Relaxed structures: Sr2NCl

In Sr2NCl, every Cl atom was replaced by F, Br or I. Each began in the structure of Sr2NCl, and the atoms and the lattice relaxed within its symmetry.

Sr2NCl (R-3m), relaxed in optB88-vdW (SIESTA):
{"group": "R-3m", "cell": {"a": 3.876, "c": 21.231}, "sites": [["Cl", "3a", 0, 0, 0], ["N", "3b", 0, 0, 0.5], ["Sr", "6c", 0, 0, 0.2303]]}

Sr2NF (R-3m), relaxed in PBE (VASP):
{"group": "R-3m", "cell": {"a": 3.795, "c": 18.738}, "sites": [["F", "3a", 0, 0, 0], ["N", "3b", 0, 0, 0.5], ["Sr", "6c", 0, 0, 0.2401]]}

Sr2NF (R-3m), relaxed in optB88-vdW (SIESTA):
{"group": "R-3m", "cell": {"a": 3.767, "c": 18.45}, "sites": [["F", "3a", 0, 0, 0], ["N", "3b", 0, 0, 0.5], ["Sr", "6c", 0, 0, 0.2413]]}

Sr2NBr (R-3m), relaxed in PBE (VASP):
{"group": "R-3m", "cell": {"a": 3.956, "c": 22.221}, "sites": [["Br", "3a", 0, 0, 0], ["N", "3b", 0, 0, 0.5], ["Sr", "6c", 0, 0, 0.2271]]}

Sr2NBr (R-3m), relaxed in optB88-vdW (SIESTA):
{"group": "R-3m", "cell": {"a": 3.92, "c": 22.125}, "sites": [["Br", "3a", 0, 0, 0], ["N", "3b", 0, 0, 0.5], ["Sr", "6c", 0, 0, 0.2274]]}

Sr2NI (R-3m), relaxed in PBE (VASP):
{"group": "R-3m", "cell": {"a": 4.031, "c": 23.481}, "sites": [["I", "3a", 0, 0, 0], ["N", "3b", 0, 0, 0.5], ["Sr", "6c", 0, 0, 0.2232]]}

Sr2NI (R-3m), relaxed in optB88-vdW (SIESTA):
{"group": "R-3m", "cell": {"a": 4.002, "c": 23.345}, "sites": [["I", "3a", 0, 0, 0], ["N", "3b", 0, 0, 0.5], ["Sr", "6c", 0, 0, 0.2234]]}

Sr2NBr (R-3m), held on the lattice of Sr2NCl, relaxed in PBE (VASP):
{"group": "R-3m", "cell": {"a": 3.913, "c": 21.329}, "sites": [["Br", "3a", 0, 0, 0], ["N", "3b", 0, 0, 0.5], ["Sr", "6c", 0, 0, 0.2282]]}

Sr2NBr (R-3m), held on the lattice of Sr2NCl, relaxed in optB88-vdW (SIESTA):
{"group": "R-3m", "cell": {"a": 3.876, "c": 21.234}, "sites": [["Br", "3a", 0, 0, 0], ["N", "3b", 0, 0, 0.5], ["Sr", "6c", 0, 0, 0.2284]]}
